Relaxed structures: AlB3P4

In AlB3P4, every Al atom was replaced by Sc, In or Sb. Each began in the structure of AlB3P4, and the atoms and the lattice relaxed within its symmetry.

ScB3P4 (Amm2), held on the lattice of AlB3P4, relaxed in rVV10:
{"group": "Amm2", "cell": {"a": 3.369, "b": 14.713, "c": 11.999}, "sites": [["B", "2a", 0, 0, 0.8823], ["B", "2b", 0.5, 0, 0.6828], ["B", "4d", 0, 0.2413, 0.2532], ["B", "4e", 0.5, 0.249, 0.5032], ["P", "2a", 0, 0, 0.0265], ["P", "2a", 0, 0, 0.6309], ["P", "2b", 0.5, 0, 0.3299], ["P", "2b", 0.5, 0, 0.8272], ["P", "4d", 0, 0.2395, 0.4199], ["P", "4e", 0.5, 0.2369, 0.169], ["Sc", "2a", 0, 0, 0.4468], ["Sc", "2b", 0.5, 0, 0.1497]]}
